Crystal record: KAg2YCl6 (R-3)

This crystal was built from KCu2BiCl6 (R-3) by replacing Cu by Ag, then replacing Bi by Y.

How was it computed?
The geometry is from r2SCAN (our DFT code, 500 eV cutoff) under symmetry constraints. Single-point runs followed with the hybrid HSE06 (VASP). Values from PBEsol (our DFT code) follow a separate relaxation.

Computing times, on virtual CPUs of a shared AMD EPYC server
Method | k-points | One run
r2SCAN (our DFT code) | 5×5×5 | 67 s on 1 CPU
PBEsol (our DFT code) | 5×5×5 | 37 s on 1 CPU
MS2 (VASP) | 5×5×5 | not given
HSE06 (VASP) | 3×3×3 | not given
r2SCAN0 (our DFT code) | 3×3×3 | 53 s on 2 CPUs
HSE06+BSE (VASP) | 4×4×4 | not given
One run is the wall time to compute the 10-atom cell from scratch, at fixed geometry with those k-points, plus any analysis of its bands, orbitals and charges, which differs between methods. The time of a method with +BSE in its name includes its semilocal bands and screening, but not the run whose gap it borrows.

Where are the atoms?
data_KAg2YCl6
_symmetry_space_group_name_H-M 'R-3'
_symmetry_Int_Tables_number 148
_cell_length_a 6.824
_cell_length_b 6.824
_cell_length_c 22.297
_cell_angle_alpha 90
_cell_angle_beta 90
_cell_angle_gamma 120
loop_
_atom_site_label
_atom_site_fract_x
_atom_site_fract_y
_atom_site_fract_z
Cl1 0.0084 0.3536 0.2346
K1 0 0 0
Ag1 0 0 0.1766
Y1 0 0 0.5

Y has 6 Cl at 2.65 Å.

What does the calculation predict?
Property | Method and value
Band gap (eV) | r2SCAN gives 3.77, HSE06 gives 4.75, PBEsol gives 3.12
Formation energy (eV/atom) | r2SCAN gives −1.774, PBEsol gives −1.530
Volume per atom (Å³) | r2SCAN gives 29.97, PBEsol gives 28.93
Mean static permittivity | r2SCAN gives 6.6, PBEsol gives 7.7
Bulk modulus (GPa) | PBEsol gives 15
Harmonic-mean electron mass (m_e) | r2SCAN gives 0.517, PBEsol gives 0.480

In r2SCAN the valence edge is mainly Ag d and Cl p. SCAN+rVV10 in the program VASP has no result, as its relaxation didn't settle in 14 steps. Excitons were added by the Bethe-Salpeter equation (HSE06+BSE, in VASP), on PBEsol bands moved rigidly to the gap of HSE06. In tests, such excitons' binding energies lay up to 35% above those of published calculations. The ions are held still. In a polar crystal their screening weakens the real binding, at times severalfold if it is well under 1 eV. The equation's k-mesh and limited bands can put its refractive index 5% off, or 10% near the absorption edge. HSE06's gap is often 1 to 3 eV too narrow in a wide-gap crystal, and about 1 eV in a thin film, which puts the excitons too low by as much, and an index up to 15% too high. In HSE06+BSE, the lowest direct exciton's binding energy is 1.27 eV, the lowest bright exciton's energy is 3.68 eV and the mean refractive index at 589 nm is 1.84. The binding energy counts from the smallest direct gap, and that exciton is dark or weak.

What is known of its stability?
At 0 K, r2SCAN finds no imaginary vibration at the zone centre.